Relaxed structures: LaAu4Ga3

In LaAu4Ga3, one Ga atom in 12 (5-fold site) was replaced by Al, Cd or Pb. All runs used one cell of 32 atoms, in which the atoms and the lattice relaxed.

LaAu4Ga3 (P4/mmm), relaxed in HSE06:
{"group": "P4/mmm", "cell": {"a": 4.49, "c": 8.038}, "sites": [["Au", "4i", 0, 0.5, 0.3181], ["Ga", "1b", 0, 0, 0.5], ["Ga", "2h", 0.5, 0.5, 0.1563], ["La", "1a", 0, 0, 0]]}

Al substituting for Ga (5-fold site) in LaAu4Ga3 (P4/mmm), 1 in 12, relaxed in r2SCAN:
{"group": "I4mm", "cell": {"a": 8.994, "c": 15.936}, "sites": [["Al", "2a", 0, 0, 0.3369], ["Au", "8d", 0, 0.2463, 0.0916], ["Au", "8d", 0, 0.2489, 0.591], ["Au", "8d", 0, 0.2514, 0.9083], ["Au", "8d", 0, 0.252, 0.4082], ["Ga", "2a", 0, 0, 0.177], ["Ga", "2a", 0, 0, 0.6723], ["Ga", "2a", 0, 0, 0.8296], ["Ga", "4b", 0, 0.5, 0.1688], ["Ga", "4b", 0, 0.5, 0.3261], ["Ga", "8c", 0.2498, 0.2498, 0], ["La", "8c", 0.2496, 0.2496, 0.7495]]}

Al substituting for Ga (5-fold site) in LaAu4Ga3 (P4/mmm), 1 in 12, relaxed in PBEsol:
{"group": "I4mm", "cell": {"a": 8.892, "c": 15.892}, "sites": [["Al", "2a", 0, 0, 0.3362], ["Au", "8d", 0, 0.2464, 0.0912], ["Au", "8d", 0, 0.2489, 0.5906], ["Au", "8d", 0, 0.2511, 0.9087], ["Au", "8d", 0, 0.2526, 0.4088], ["Ga", "2a", 0, 0, 0.1774], ["Ga", "2a", 0, 0, 0.6729], ["Ga", "2a", 0, 0, 0.8287], ["Ga", "4b", 0, 0.5, 0.1695], ["Ga", "4b", 0, 0.5, 0.3253], ["Ga", "8c", 0.2499, 0.2499, 0], ["La", "8c", 0.2495, 0.2495, 0.7495]]}

Al substituting for Ga (5-fold site) in LaAu4Ga3 (P4/mmm), 1 in 12, relaxed in HSE06:
{"group": "I4mm", "cell": {"a": 8.979, "c": 16.078}, "sites": [["Al", "2a", 0, 0, 0.3356], ["Au", "8d", 0, 0.2468, 0.0911], ["Au", "8d", 0, 0.2494, 0.5905], ["Au", "8d", 0, 0.2506, 0.9088], ["Au", "8d", 0, 0.2514, 0.4087], ["Ga", "2a", 0, 0, 0.1768], ["Ga", "2a", 0, 0, 0.6722], ["Ga", "2a", 0, 0, 0.8284], ["Ga", "4b", 0, 0.5, 0.1699], ["Ga", "4b", 0, 0.5, 0.3263], ["Ga", "8c", 0.25, 0.25, 0], ["La", "8c", 0.2496, 0.2496, 0.7496]]}

Cd substituting for Ga (5-fold site) in LaAu4Ga3 (P4/mmm), 1 in 12, relaxed in r2SCAN:
{"group": "I4mm", "cell": {"a": 9.033, "c": 15.987}, "sites": [["Au", "8d", 0, 0.2456, 0.593], ["Au", "8d", 0, 0.2479, 0.0902], ["Au", "8d", 0, 0.2486, 0.9069], ["Au", "8d", 0, 0.2773, 0.4143], ["Cd", "2a", 0, 0, 0.3417], ["Ga", "2a", 0, 0, 0.1719], ["Ga", "2a", 0, 0, 0.6747], ["Ga", "2a", 0, 0, 0.8286], ["Ga", "4b", 0, 0.5, 0.1655], ["Ga", "4b", 0, 0.5, 0.32], ["Ga", "8c", 0.2488, 0.2488, 0.4996], ["La", "8c", 0.2499, 0.2499, 0.7491]]}

Cd substituting for Ga (5-fold site) in LaAu4Ga3 (P4/mmm), 1 in 12, relaxed in PBEsol:
{"group": "I4mm", "cell": {"a": 8.916, "c": 15.967}, "sites": [["Au", "8d", 0, 0.2463, 0.5925], ["Au", "8d", 0, 0.2486, 0.9076], ["Au", "8d", 0, 0.2487, 0.0897], ["Au", "8d", 0, 0.2743, 0.4143], ["Cd", "2a", 0, 0, 0.3377], ["Ga", "2a", 0, 0, 0.1718], ["Ga", "2a", 0, 0, 0.6749], ["Ga", "2a", 0, 0, 0.8277], ["Ga", "4b", 0, 0.5, 0.1672], ["Ga", "4b", 0, 0.5, 0.3206], ["Ga", "8c", 0.2491, 0.2491, 0.4998], ["La", "8c", 0.2499, 0.2499, 0.7492]]}

Cd substituting for Ga (5-fold site) in LaAu4Ga3 (P4/mmm), 1 in 12, relaxed in HSE06:
{"group": "I4mm", "cell": {"a": 9.015, "c": 16.149}, "sites": [["Au", "8d", 0, 0.2459, 0.5924], ["Au", "8d", 0, 0.247, 0.9073], ["Au", "8d", 0, 0.2483, 0.0898], ["Au", "8d", 0, 0.2785, 0.415], ["Cd", "2a", 0, 0, 0.3418], ["Ga", "2a", 0, 0, 0.1725], ["Ga", "2a", 0, 0, 0.6743], ["Ga", "2a", 0, 0, 0.8268], ["Ga", "4b", 0, 0.5, 0.1664], ["Ga", "4b", 0, 0.5, 0.3199], ["Ga", "8c", 0.2489, 0.2489, 0.4996], ["La", "8c", 0.2497, 0.2497, 0.7489]]}

Pb substituting for Ga (5-fold site) in LaAu4Ga3 (P4/mmm), 1 in 12, relaxed in r2SCAN:
{"group": "I4mm", "cell": {"a": 9.052, "c": 16.055}, "sites": [["Au", "8d", 0, 0.2463, 0.5936], ["Au", "8d", 0, 0.2484, 0.9059], ["Au", "8d", 0, 0.2521, 0.0897], ["Au", "8d", 0, 0.2823, 0.4168], ["Ga", "2a", 0, 0, 0.1642], ["Ga", "2a", 0, 0, 0.6743], ["Ga", "2a", 0, 0, 0.8285], ["Ga", "4b", 0, 0.5, 0.1675], ["Ga", "4b", 0, 0.5, 0.3199], ["Ga", "8c", 0.2496, 0.2496, 0.5001], ["La", "8c", 0.2481, 0.2481, 0.7488], ["Pb", "2a", 0, 0, 0.3389]]}

Pb substituting for Ga (5-fold site) in LaAu4Ga3 (P4/mmm), 1 in 12, relaxed in PBEsol:
{"group": "I4mm", "cell": {"a": 8.948, "c": 16.004}, "sites": [["Au", "8d", 0, 0.2463, 0.593], ["Au", "8d", 0, 0.2485, 0.9066], ["Au", "8d", 0, 0.252, 0.0892], ["Au", "8d", 0, 0.2814, 0.4168], ["Ga", "2a", 0, 0, 0.1652], ["Ga", "2a", 0, 0, 0.6748], ["Ga", "2a", 0, 0, 0.8279], ["Ga", "4b", 0, 0.5, 0.168], ["Ga", "4b", 0, 0.5, 0.3195], ["Ga", "8c", 0.2498, 0.2498, 0.5002], ["La", "8c", 0.2481, 0.2481, 0.7488], ["Pb", "2a", 0, 0, 0.3381]]}

Pb substituting for Ga (5-fold site) in LaAu4Ga3 (P4/mmm), 1 in 12, relaxed in HSE06:
{"group": "I4mm", "cell": {"a": 9.038, "c": 16.195}, "sites": [["Au", "8d", 0, 0.2473, 0.5929], ["Au", "8d", 0, 0.2477, 0.9066], ["Au", "8d", 0, 0.254, 0.0894], ["Au", "8d", 0, 0.2791, 0.4165], ["Ga", "2a", 0, 0, 0.1628], ["Ga", "2a", 0, 0, 0.6738], ["Ga", "2a", 0, 0, 0.8271], ["Ga", "4b", 0, 0.5, 0.1697], ["Ga", "4b", 0, 0.5, 0.3213], ["Ga", "8c", 0.2496, 0.2496, 0.5002], ["La", "8c", 0.2482, 0.2482, 0.7491], ["Pb", "2a", 0, 0, 0.3351]]}
